Relaxed structures: InTaO4

In InTaO4, a fraction x of the In atoms was replaced by Sc. Every composition used one cell of 12 atoms with 2 of these sites, and the atoms and the lattice relaxed.

ScInTa2O8 (P2), relaxed in PBE (VASP):
{"group": "P2", "cell": {"a": 4.868, "b": 5.82, "c": 5.189, "beta": 91.3}, "sites": [["In", "1d", 0.5, 0.325, 0.5], ["O", "2e", 0.2132, 0.103, 0.6853], ["O", "2e", 0.217, 0.8913, 0.1852], ["O", "2e", 0.2613, 0.3824, 0.1458], ["O", "2e", 0.262, 0.6222, 0.6588], ["Sc", "1c", 0.5, 0.6793, 0], ["Ta", "1a", 0, 0.1732, 0], ["Ta", "1b", 0, 0.8247, 0.5]]}
